Magnetic moments of EuAsP9 (Cmc21)

The starting structure is that of BaP10 (Cmc21), with Ba replaced by Eu, and the P on one of its sites replaced by As.

Method
VASP relaxed the atoms and the lattice in PBE+U, with PBE PAW potentials (P, As, Eu), a 520 eV cutoff, Gaussian smearing of 0.1 eV, U = 6 eV on Eu f and 5×5×2 k-points along the computed cell's own vectors. The spins are collinear and spin–orbit coupling is left out, so no moment has an orbital part. An atom's moment is the part within a sphere round it, so the atoms' moments needn't add up to the cell's. In a test, a search of spin orders like the one below ended with antiparallel spins for three in four known antiferromagnets, and with parallel ones for seven in eight ferromagnets.

Computing times, on virtual CPUs of a shared Intel Xeon server
Method | k-points | Work | Runs | Total CPU time
PBE+U (VASP) | 5×5×2 | 1 cell of 22 atoms, relaxed | 4 | 8.3 h
A total includes any relaxation, mostly from another method's geometry, and further runs for band edges, spin states, other properties or references, whose cells and meshes can differ.

A machine-learned potential finds that the relaxed structure, once disturbed, distorts and gains about 8 meV per atom or more. The PBE+U formation energy is against the pure elements, each relaxed by the same method, and has no fitted corrections. In a test on known compounds, such values lay typically 0.05 eV per atom from measured enthalpies, and over 0.18 in one case of ten. It doesn't show whether the crystal is stable against other compounds.

Structure
The crystal is orthorhombic (Cmc21). Its 22-atom cell in JSON:
{"lattice_angstrom": [[3.2318, -6.3465, 0.0], [3.2318, 6.3465, 0.0], [0.0, 0.0, 12.0073]], "species": ["P", "P", "P", "P", "P", "P", "P", "P", "P", "P", "P", "P", "P", "P", "P", "P", "P", "P", "As", "As", "Eu", "Eu"], "fractional": [[0.9227, 0.0773, 0.5585], [0.0773, 0.9227, 0.0585], [0.5802, 0.4198, 0.7874], [0.4198, 0.5802, 0.2874], [0.1908, 0.8092, 0.9197], [0.8092, 0.1908, 0.4197], [0.0823, 0.9177, 0.7765], [0.9177, 0.0823, 0.2765], [0.4245, 0.5755, 0.5623], [0.5755, 0.4245, 0.0623], [0.6052, 0.8888, 0.6658], [0.3948, 0.1112, 0.1658], [0.1112, 0.3948, 0.6658], [0.8888, 0.6052, 0.1658], [0.7185, 0.7876, 0.8179], [0.2815, 0.2124, 0.3179], [0.2124, 0.2815, 0.8179], [0.7876, 0.7185, 0.3179], [0.6039, 0.3961, 0.5956], [0.3961, 0.6039, 0.0956], [0.8338, 0.1662, 0.0218], [0.1662, 0.8338, 0.5218]]}

Spin moments in μB, in the same order of atoms:
PBE+U: −0.01 −0.01 0.00 0.00 −0.01 −0.01 0.00 0.00 0.00 0.00 0.00 0.00 0.00 0.00 0.00 0.00 0.00 0.00 −0.01 −0.01 6.74 6.74

Results
Property | Method and value
Net spin moment of the 22-atom cell | PBE+U gives 14.00 μB
Formation energy | PBE+U gives −0.235 eV/atom
Volume | PBE+U gives 22.39 Å³ per atom

In PBE+U the state given has parallel spins, and a gap at the computed k-points. Its spins started with sizes of 7 μB on Eu. The crystal was first relaxed from a start with parallel spins, and one other pattern of signs was then tried at that geometry. The first state is the one given. The other had antiparallel spins that cancel, and lay within 1 meV per atom of Eu of it, above or below. So small a difference leaves the true order open. The relaxation kept the symmetry of the atoms and their starting spins. Any distortions of under 0.02 Å were then averaged out.